Relaxed structures: Zr2VC

Films of Zr2VC were cut with (10-10) or (11-20) faces. Each has the bulk's composition, and bare surfaces. Indices refer to the conventional cell of the ordered crystal (P63/mmc). The in-plane lattice was held at the bulk's, and all atoms relaxed.

Zr2VC (P63/mmc), spin-polarized, relaxed in r2SCAN:
{"group": "P6_3/mmc", "cell": {"a": 3.276, "c": 14.376}, "sites": [["C", "2a", 0, 0, 0], ["V", "2d", "1/3", "2/3", 0.75], ["Zr", "4f", "1/3", "2/3", 0.0924]]}

The (10-10) surface of Zr2VC (P63/mmc), 11.1 Å film, spin-polarized, relaxed in PBEsol (doubtful):
32
Lattice="3.2049 0 0 0 14.3084 0 0 0 23.1769" pbc="T T F"
Zr 0 1.975 6.777
Zr 0 5.179 6.777
V 0 10.731 7.029
C 1.602 0.61 7.328
C 1.602 6.545 7.328
Zr 0 7.979 8.129
Zr 0 13.484 8.129
V 1.602 10.731 8.746
Zr 1.602 1.678 9.43
Zr 1.602 5.476 9.43
C 0 0.23 10.168
C 0 6.924 10.168
V 0 10.731 10.616
V 0 3.577 10.832
Zr 1.602 8.303 10.902
Zr 1.602 13.16 10.902
Zr 0 1.148 12.275
Zr 0 6.006 12.275
V 1.602 10.731 12.345
V 1.602 3.577 12.561
C 1.602 7.384 13.009
C 1.602 14.079 13.009
Zr 0 8.832 13.747
Zr 0 12.631 13.747
V 0 3.577 14.431
Zr 1.602 0.824 15.047
Zr 1.602 6.33 15.047
C 0 7.764 15.849
C 0 13.699 15.849
V 1.602 3.577 16.148
Zr 1.602 9.129 16.399
Zr 1.602 12.333 16.399

The (11-20) surface of Zr2VC (P63/mmc), 8.0 Å film, spin-polarized, relaxed in r2SCAN (doubtful):
40
Lattice="14.3763 0 0 0 5.674 0 0 0 19.4098" pbc="T T F"
Zr 8.429 1.105 6.414
Zr 13.135 1.105 6.414
Zr 1.241 4.569 6.414
Zr 5.947 4.569 6.414
C 0 2.837 6.506
C 7.188 2.837 6.506
V 3.594 0.218 7.469
V 10.782 5.456 7.469
C 0 0 7.904
C 7.188 0 7.904
Zr 1.286 1.891 8.077
Zr 5.902 1.891 8.077
Zr 8.474 3.783 8.077
Zr 13.09 3.783 8.077
V 10.782 2.148 8.404
V 3.594 3.526 8.404
Zr 8.459 0.906 9.705
Zr 13.106 0.906 9.705
V 3.594 0.971 9.705
C 0 2.837 9.705
C 7.188 2.837 9.705
V 10.782 4.703 9.705
Zr 1.271 4.768 9.705
Zr 5.918 4.768 9.705
V 10.782 2.148 11.006
V 3.594 3.526 11.006
Zr 1.286 1.891 11.333
Zr 5.902 1.891 11.333
Zr 8.474 3.783 11.333
Zr 13.09 3.783 11.333
C 0 0 11.506
C 7.188 0 11.506
V 3.594 0.218 11.94
V 10.782 5.456 11.94
C 0 2.837 12.904
C 7.188 2.837 12.904
Zr 8.429 1.105 12.995
Zr 13.135 1.105 12.995
Zr 1.241 4.569 12.995
Zr 5.947 4.569 12.995

The (11-20) surface of Zr2VC (P63/mmc), 8.0 Å film, spin-polarized, relaxed in PBEsol:
40
Lattice="14.3084 0 0 0 5.551 0 0 0 19.4098" pbc="T T F"
Zr 8.445 1.077 6.494
Zr 13.017 1.077 6.494
C 0 2.776 6.529
C 7.154 2.776 6.529
Zr 1.291 4.474 6.494
Zr 5.863 4.474 6.494
V 3.577 0.164 7.644
V 10.731 5.387 7.644
C 0 0 7.927
C 7.154 0 7.927
Zr 1.294 1.86 8.086
Zr 5.861 1.86 8.086
Zr 8.448 3.692 8.086
Zr 13.015 3.692 8.086
V 10.731 1.825 8.363
V 3.577 3.726 8.363
V 3.577 0.763 9.705
Zr 8.401 0.887 9.705
Zr 13.062 0.887 9.705
C 0 2.776 9.705
C 7.154 2.776 9.705
Zr 1.246 4.664 9.705
Zr 5.908 4.664 9.705
V 10.731 4.788 9.705
V 10.731 1.825 11.047
V 3.577 3.726 11.047
Zr 1.294 1.86 11.324
Zr 5.861 1.86 11.324
Zr 8.448 3.692 11.324
Zr 13.015 3.692 11.324
C 0 0 11.483
C 7.154 0 11.483
V 3.577 0.164 11.766
V 10.731 5.387 11.766
Zr 8.445 1.077 12.915
Zr 13.017 1.077 12.915
C 0 2.776 12.881
C 7.154 2.776 12.881
Zr 1.291 4.474 12.915
Zr 5.863 4.474 12.915
